Relaxed structures: IrCo5Ni4

Hydrostatic pressure was applied to IrCo5Ni4. The atoms and the lattice relaxed at each pressure.

IrCo5Ni4 (P3m1), at 2.5 GPa, spin-polarized, relaxed in PBEsol (VASP):
{"group": "P3m1", "cell": {"a": 2.512, "c": 19.866}, "sites": [["Co", "1a", 0, 0, 0.1486], ["Co", "1a", 0, 0, 0.9529], ["Co", "1c", "2/3", "1/3", 0.0495], ["Co", "1c", "2/3", "1/3", 0.2453], ["Co", "1c", "2/3", "1/3", 0.6571], ["Ir", "1a", 0, 0, 0.5511], ["Ni", "1a", 0, 0, 0.3432], ["Ni", "1a", 0, 0, 0.7546], ["Ni", "1c", "2/3", "1/3", 0.443], ["Ni", "1c", "2/3", "1/3", 0.8548]]}

IrCo5Ni4 (P3m1), at 5 GPa, spin-polarized, relaxed in PBEsol (VASP):
{"group": "P3m1", "cell": {"a": 2.504, "c": 19.797}, "sites": [["Co", "1a", 0, 0, 0.1485], ["Co", "1a", 0, 0, 0.9528], ["Co", "1c", "2/3", "1/3", 0.0495], ["Co", "1c", "2/3", "1/3", 0.2453], ["Co", "1c", "2/3", "1/3", 0.6572], ["Ir", "1a", 0, 0, 0.551], ["Ni", "1a", 0, 0, 0.3432], ["Ni", "1a", 0, 0, 0.7547], ["Ni", "1c", "2/3", "1/3", 0.4429], ["Ni", "1c", "2/3", "1/3", 0.8548]]}

IrCo5Ni4 (P3m1), at 7.5 GPa, spin-polarized, relaxed in PBEsol (VASP):
{"group": "P3m1", "cell": {"a": 2.497, "c": 19.73}, "sites": [["Co", "1a", 0, 0, 0.1485], ["Co", "1a", 0, 0, 0.9528], ["Co", "1c", "2/3", "1/3", 0.0495], ["Co", "1c", "2/3", "1/3", 0.2453], ["Co", "1c", "2/3", "1/3", 0.6573], ["Ir", "1a", 0, 0, 0.551], ["Ni", "1a", 0, 0, 0.3432], ["Ni", "1a", 0, 0, 0.7548], ["Ni", "1c", "2/3", "1/3", 0.4429], ["Ni", "1c", "2/3", "1/3", 0.8548]]}
